Computed properties of TaTiCo2 (Pmmm)

TaTiCo2 was built from TiCo (Pm-3m) by making a 3 + 3 superlattice of Ti and Ta (110) planes.

How was it computed?
PBEsol: plane-wave DFT (VASP), gave the structure
MACE-MPA-0: machine-learned potential, relaxed for itself
r2SCAN: meta-GGA DFT (Quantum ESPRESSO), at the PBEsol geometry

Computing times, on virtual CPUs of a shared AMD EPYC server
Method | k-points | One run
PBEsol (VASP) | 12×8×3 | not given
r2SCAN (Quantum ESPRESSO) | 12×8×3 | 63 min on 16 CPUs
MACE-MPA-0 | n/a | under 1 s on 1 CPU
PBEsol+DMFT (w2dynamics) | 12×8×4 | not given
One run is the wall time to compute the 12-atom cell from scratch, at fixed geometry with those k-points, plus any analysis of its bands, orbitals and charges, which differs between methods. DMFT's k-points and times are for primitive cells, which can have fewer atoms, and one run covers its bands and all the iterations of its loop.

The density of states is a broadened average over interpolated bands, and can be 20% or more from the value at the Fermi level itself. The spins were started parallel, and another order may lie lower.

What does the calculation predict?
Formation energy (eV/atom): MACE-MPA-0 gives −0.242
Spin moment per atom (μB): r2SCAN gives 0.68
Volume per atom (Å³): MACE-MPA-0 gives 13.80
Density of states within 0.4 eV of E_F (states/eV per atom): r2SCAN gives 0.56

Dynamical mean-field theory (PBEsol+DMFT in w2dynamics; U = 7.3 eV and J = 0.88 eV on Co d; U = 3.7 eV and J = 0.57 eV on Ti d) describes the paramagnet at 600 K. Such results depend on U and J. The paramagnet is a Fermi liquid. It has a mass enhancement of 1.6 and no large unscreened d moment.

What is known of its stability?
At 0 K, MACE-MPA-0 finds it unstable, with imaginary vibration at the zone centre (down to 78i cm⁻¹).

Where are the atoms?
data_TaTiCo2
_symmetry_space_group_name_H-M 'Pmmm'
_symmetry_Int_Tables_number 47
_cell_length_a 2.909
_cell_length_b 4.259
_cell_length_c 12.856
_cell_angle_alpha 90
_cell_angle_beta 90
_cell_angle_gamma 90
loop_
_atom_site_label
_atom_site_fract_x
_atom_site_fract_y
_atom_site_fract_z
Ta1 0 0 0.1688
Ti1 0 0 0.5
Ta2 0 0.5 0
Ti2 0 0.5 0.3396
Co1 0.5 0.5 0.1826
Co2 0.5 0.5 0.5
Co3 0.5 0 0
Co4 0.5 0 0.3382